Relaxed structures: In2Al3As2Sb3

Biaxial strain was applied to In2Al3As2Sb3 in the (0001) plane. Positive strain is tensile. Indices refer to the conventional cell of the ordered crystal (R3m). The atoms and the rest of the lattice relaxed, so that the only stress is the imposed one.

In2Al3As2Sb3 (R3m), relaxed in HSE06 (our DFT code):
{"group": "R3m", "cell": {"a": 4.346, "c": 53.127}, "sites": [["Al", "3a", 0, 0, 0.202], ["Al", "3a", 0, 0, 0.401], ["Al", "3a", 0, 0, 0.8015], ["As", "3a", 0, 0, 0.2483], ["As", "3a", 0, 0, 0.6477], ["In", "3a", 0, 0, 0.598], ["In", "3a", 0, 0, 0.9975], ["Sb", "3a", 0, 0, 0.0509], ["Sb", "3a", 0, 0, 0.4513], ["Sb", "3a", 0, 0, 0.8518]]}

In2Al3As2Sb3 (R3m), relaxed in PBEsol (our DFT code):
{"group": "R3m", "cell": {"a": 4.338, "c": 52.912}, "sites": [["Al", "3a", 0, 0, 0.2021], ["Al", "3a", 0, 0, 0.4009], ["Al", "3a", 0, 0, 0.8015], ["As", "3a", 0, 0, 0.2484], ["As", "3a", 0, 0, 0.6478], ["In", "3a", 0, 0, 0.598], ["In", "3a", 0, 0, 0.9974], ["Sb", "3a", 0, 0, 0.0508], ["Sb", "3a", 0, 0, 0.4513], ["Sb", "3a", 0, 0, 0.8518]]}

In2Al3As2Sb3 (R3m), relaxed in r2SCAN (our DFT code):
{"group": "R3m", "cell": {"a": 4.352, "c": 53.123}, "sites": [["Al", "3a", 0, 0, 0.1985], ["Al", "3a", 0, 0, 0.5991], ["Al", "3a", 0, 0, 0.7979], ["As", "3a", 0, 0, 0.3523], ["As", "3a", 0, 0, 0.7517], ["In", "3a", 0, 0, 0.0025], ["In", "3a", 0, 0, 0.402], ["Sb", "3a", 0, 0, 0.1482], ["Sb", "3a", 0, 0, 0.5487], ["Sb", "3a", 0, 0, 0.9491]]}

In2Al3As2Sb3 (R3m), relaxed in optB86b-vdW (VASP):
{"group": "R3m", "cell": {"a": 4.372, "c": 53.324}, "sites": [["Al", "3a", 0, 0, 0.1985], ["Al", "3a", 0, 0, 0.599], ["Al", "3a", 0, 0, 0.798], ["As", "3a", 0, 0, 0.3522], ["As", "3a", 0, 0, 0.7518], ["In", "3a", 0, 0, 0.0025], ["In", "3a", 0, 0, 0.4021], ["Sb", "3a", 0, 0, 0.1482], ["Sb", "3a", 0, 0, 0.5487], ["Sb", "3a", 0, 0, 0.9491]]}

In2Al3As2Sb3 (R3m), relaxed in LDA (CP2K):
{"group": "R3m", "cell": {"a": 4.302, "c": 52.481}, "sites": [["Al", "3a", 0, 0, 0.2019], ["Al", "3a", 0, 0, 0.4009], ["Al", "3a", 0, 0, 0.8015], ["As", "3a", 0, 0, 0.2483], ["As", "3a", 0, 0, 0.6478], ["In", "3a", 0, 0, 0.598], ["In", "3a", 0, 0, 0.9976], ["Sb", "3a", 0, 0, 0.0509], ["Sb", "3a", 0, 0, 0.4513], ["Sb", "3a", 0, 0, 0.8518]]}

In2Al3As2Sb3 (R3m), -1.5% biaxial strain in the (0001) plane, relaxed in HSE06 (our DFT code):
{"group": "R3m", "cell": {"a": 4.281, "c": 53.563}, "sites": [["Al", "3a", 0, 0, 0.1982], ["Al", "3a", 0, 0, 0.5988], ["Al", "3a", 0, 0, 0.7978], ["As", "3a", 0, 0, 0.3525], ["As", "3a", 0, 0, 0.7519], ["In", "3a", 0, 0, 0.0022], ["In", "3a", 0, 0, 0.4018], ["Sb", "3a", 0, 0, 0.1485], ["Sb", "3a", 0, 0, 0.549], ["Sb", "3a", 0, 0, 0.9494]]}

In2Al3As2Sb3 (R3m), -1.5% biaxial strain in the (0001) plane, relaxed in PBEsol (our DFT code):
{"group": "R3m", "cell": {"a": 4.273, "c": 53.385}, "sites": [["Al", "3a", 0, 0, 0.1983], ["Al", "3a", 0, 0, 0.5989], ["Al", "3a", 0, 0, 0.7977], ["As", "3a", 0, 0, 0.3525], ["As", "3a", 0, 0, 0.7518], ["In", "3a", 0, 0, 0.0022], ["In", "3a", 0, 0, 0.4017], ["Sb", "3a", 0, 0, 0.1484], ["Sb", "3a", 0, 0, 0.549], ["Sb", "3a", 0, 0, 0.9495]]}

In2Al3As2Sb3 (R3m), -1.5% biaxial strain in the (0001) plane, relaxed in r2SCAN (our DFT code):
{"group": "R3m", "cell": {"a": 4.286, "c": 53.561}, "sites": [["Al", "3a", 0, 0, 0.2023], ["Al", "3a", 0, 0, 0.4012], ["Al", "3a", 0, 0, 0.8018], ["As", "3a", 0, 0, 0.248], ["As", "3a", 0, 0, 0.6475], ["In", "3a", 0, 0, 0.5982], ["In", "3a", 0, 0, 0.9978], ["Sb", "3a", 0, 0, 0.0506], ["Sb", "3a", 0, 0, 0.451], ["Sb", "3a", 0, 0, 0.8516]]}

In2Al3As2Sb3 (R3m), -3% biaxial strain in the (0001) plane, relaxed in HSE06 (our DFT code):
{"group": "R3m", "cell": {"a": 4.216, "c": 54.021}, "sites": [["Al", "3a", 0, 0, 0.198], ["Al", "3a", 0, 0, 0.5985], ["Al", "3a", 0, 0, 0.7976], ["As", "3a", 0, 0, 0.3527], ["As", "3a", 0, 0, 0.7522], ["In", "3a", 0, 0, 0.0019], ["In", "3a", 0, 0, 0.4015], ["Sb", "3a", 0, 0, 0.1488], ["Sb", "3a", 0, 0, 0.5492], ["Sb", "3a", 0, 0, 0.9496]]}

In2Al3As2Sb3 (R3m), -3% biaxial strain in the (0001) plane, relaxed in PBEsol (our DFT code):
{"group": "R3m", "cell": {"a": 4.208, "c": 53.881}, "sites": [["Al", "3a", 0, 0, 0.198], ["Al", "3a", 0, 0, 0.5986], ["Al", "3a", 0, 0, 0.7975], ["As", "3a", 0, 0, 0.3527], ["As", "3a", 0, 0, 0.7521], ["In", "3a", 0, 0, 0.0019], ["In", "3a", 0, 0, 0.4014], ["Sb", "3a", 0, 0, 0.1487], ["Sb", "3a", 0, 0, 0.5493], ["Sb", "3a", 0, 0, 0.9498]]}

In2Al3As2Sb3 (R3m), -3% biaxial strain in the (0001) plane, relaxed in r2SCAN (our DFT code):
{"group": "R3m", "cell": {"a": 4.221, "c": 54.019}, "sites": [["Al", "3a", 0, 0, 0.2025], ["Al", "3a", 0, 0, 0.4014], ["Al", "3a", 0, 0, 0.802], ["As", "3a", 0, 0, 0.2478], ["As", "3a", 0, 0, 0.6473], ["In", "3a", 0, 0, 0.5985], ["In", "3a", 0, 0, 0.9981], ["Sb", "3a", 0, 0, 0.0504], ["Sb", "3a", 0, 0, 0.4508], ["Sb", "3a", 0, 0, 0.8513]]}

In2Al3As2Sb3 (R3m), -4.5% biaxial strain in the (0001) plane, relaxed in HSE06 (our DFT code):
{"group": "R3m", "cell": {"a": 4.151, "c": 54.5}, "sites": [["Al", "3a", 0, 0, 0.2026], ["Al", "3a", 0, 0, 0.4017], ["Al", "3a", 0, 0, 0.8022], ["As", "3a", 0, 0, 0.2475], ["As", "3a", 0, 0, 0.6471], ["In", "3a", 0, 0, 0.5988], ["In", "3a", 0, 0, 0.9985], ["Sb", "3a", 0, 0, 0.0501], ["Sb", "3a", 0, 0, 0.4505], ["Sb", "3a", 0, 0, 0.8509]]}

In2Al3As2Sb3 (R3m), -4.5% biaxial strain in the (0001) plane, relaxed in PBEsol (our DFT code):
{"group": "R3m", "cell": {"a": 4.143, "c": 54.39}, "sites": [["Al", "3a", 0, 0, 0.1977], ["Al", "3a", 0, 0, 0.5983], ["Al", "3a", 0, 0, 0.7973], ["As", "3a", 0, 0, 0.3529], ["As", "3a", 0, 0, 0.7524], ["In", "3a", 0, 0, 0.0016], ["In", "3a", 0, 0, 0.4011], ["Sb", "3a", 0, 0, 0.1491], ["Sb", "3a", 0, 0, 0.5496], ["Sb", "3a", 0, 0, 0.9501]]}

In2Al3As2Sb3 (R3m), -4.5% biaxial strain in the (0001) plane, relaxed in r2SCAN (our DFT code):
{"group": "R3m", "cell": {"a": 4.156, "c": 54.496}, "sites": [["Al", "3a", 0, 0, 0.2027], ["Al", "3a", 0, 0, 0.4017], ["Al", "3a", 0, 0, 0.8022], ["As", "3a", 0, 0, 0.2475], ["As", "3a", 0, 0, 0.647], ["In", "3a", 0, 0, 0.5988], ["In", "3a", 0, 0, 0.9984], ["Sb", "3a", 0, 0, 0.0501], ["Sb", "3a", 0, 0, 0.4505], ["Sb", "3a", 0, 0, 0.851]]}

In2Al3As2Sb3 (R3m), -4.5% biaxial strain in the (0001) plane, relaxed in optB86b-vdW (VASP):
{"group": "R3m", "cell": {"a": 4.175, "c": 54.786}, "sites": [["Al", "3a", 0, 0, 0.1978], ["Al", "3a", 0, 0, 0.5983], ["Al", "3a", 0, 0, 0.7974], ["As", "3a", 0, 0, 0.3529], ["As", "3a", 0, 0, 0.7525], ["In", "3a", 0, 0, 0.0015], ["In", "3a", 0, 0, 0.4011], ["Sb", "3a", 0, 0, 0.1491], ["Sb", "3a", 0, 0, 0.5495], ["Sb", "3a", 0, 0, 0.9499]]}

In2Al3As2Sb3 (R3m), -4.5% biaxial strain in the (0001) plane, relaxed in LDA (CP2K):
{"group": "R3m", "cell": {"a": 4.109, "c": 53.896}, "sites": [["Al", "3a", 0, 0, 0.2025], ["Al", "3a", 0, 0, 0.4017], ["Al", "3a", 0, 0, 0.8021], ["As", "3a", 0, 0, 0.2474], ["As", "3a", 0, 0, 0.6471], ["In", "3a", 0, 0, 0.5989], ["In", "3a", 0, 0, 0.9986], ["Sb", "3a", 0, 0, 0.0502], ["Sb", "3a", 0, 0, 0.4505], ["Sb", "3a", 0, 0, 0.8509]]}

In2Al3As2Sb3 (R3m), -4.5% biaxial strain in the (0001) plane, other dimensions held, relaxed in HSE06 (our DFT code):
{"group": "R3m", "cell": {"a": 4.151, "c": 53.128}, "sites": [["Al", "3a", 0, 0, 0.2024], ["Al", "3a", 0, 0, 0.4015], ["Al", "3a", 0, 0, 0.802], ["As", "3a", 0, 0, 0.2478], ["As", "3a", 0, 0, 0.6473], ["In", "3a", 0, 0, 0.5986], ["In", "3a", 0, 0, 0.9982], ["Sb", "3a", 0, 0, 0.0503], ["Sb", "3a", 0, 0, 0.4507], ["Sb", "3a", 0, 0, 0.8511]]}

In2Al3As2Sb3 (R3m), -4.5% biaxial strain in the (0001) plane, other dimensions held, relaxed in PBEsol (our DFT code):
{"group": "R3m", "cell": {"a": 4.143, "c": 52.912}, "sites": [["Al", "3a", 0, 0, 0.198], ["Al", "3a", 0, 0, 0.5986], ["Al", "3a", 0, 0, 0.7975], ["As", "3a", 0, 0, 0.3527], ["As", "3a", 0, 0, 0.7521], ["In", "3a", 0, 0, 0.0018], ["In", "3a", 0, 0, 0.4013], ["Sb", "3a", 0, 0, 0.1488], ["Sb", "3a", 0, 0, 0.5494], ["Sb", "3a", 0, 0, 0.9498]]}

In2Al3As2Sb3 (R3m), -4.5% biaxial strain in the (0001) plane, other dimensions held, relaxed in r2SCAN (our DFT code):
{"group": "R3m", "cell": {"a": 4.156, "c": 53.124}, "sites": [["Al", "3a", 0, 0, 0.2025], ["Al", "3a", 0, 0, 0.4015], ["Al", "3a", 0, 0, 0.802], ["As", "3a", 0, 0, 0.2478], ["As", "3a", 0, 0, 0.6473], ["In", "3a", 0, 0, 0.5986], ["In", "3a", 0, 0, 0.9982], ["Sb", "3a", 0, 0, 0.0503], ["Sb", "3a", 0, 0, 0.4507], ["Sb", "3a", 0, 0, 0.8512]]}
